Computed properties of Zr6NiGe2 (P-62m)

This crystal was modelled from Zr6NiGa2 (P-62m) by replacing Ga by Ge.

Structure relaxed by r2SCAN in the program VASP. Relaxed separately: PBEsol (VASP), the machine-learned potential SevenNet-l3i5 and GAM (VASP).

Computing times, on virtual CPUs of a shared Intel Xeon server
Method | k-points | One run
r2SCAN (VASP) | 5×5×10 | not given
r2SCAN (GPAW) | 5×5×10 | 9.2 min on 8 CPUs
PBEsol (VASP) | 5×5×10 | not given
GAM (VASP) | 5×5×10 | not given
SevenNet-l3i5 | n/a | under 1 s on 1 CPU
PBEsol+DMFT (w2dynamics) | 10×6×6 | not given
One run is the wall time to compute the 9-atom cell from scratch, at fixed geometry with those k-points, plus any analysis of its bands, orbitals and charges, which differs between methods. DMFT's k-points and times are for primitive cells, which can have fewer atoms, and one run covers its bands and all the iterations of its loop.

The properties listed below are for a state with no moment on Ni. GAM is a nonseparable gradient functional of the Minnesota family, made for molecules, including those with transition metals. The density of states is a broadened average over interpolated bands, and can be 20% or more from the value at the Fermi level itself.

{"space_group": "P-62m (No. 189)", "abc_angstrom": [7.546, 7.546, 3.595], "angles": [90, 90, 120], "sites": [["Ni", "1a", 0, 0, 0], ["Ge", "2d", 0.3333, 0.6667, 0.5], ["Zr", "3f", 0, 0.589, 0], ["Zr", "3g", 0, 0.2501, 0.5]]}

Property | r2SCAN | PBEsol | SevenNet-l3i5 | GAM
Formation energy (eV/atom) | −0.613 | −0.617 | −0.614 | −0.513
Volume per atom (Å³) | 19.70 | 19.09 | 19.93 | 19.80
Bulk modulus (GPa) | n/a | n/a | 123 | n/a
Density of states at E_F (states/eV per atom) | 1.03 | 1.07 | n/a | 0.90

It has no band gap in r2SCAN, and the states at the Fermi level are mainly Zr d. Dynamical mean-field theory (PBEsol+DMFT in w2dynamics; U = 8.5 eV and J = 0.93 eV on Ni d) describes the paramagnet at 600 K. Such results depend on U and J. The paramagnet is a Fermi liquid. It has a mass enhancement of 1.0 and no large unscreened d moment.

At 0 K, SevenNet-l3i5 finds no imaginary vibration in a supercell of 18 atoms.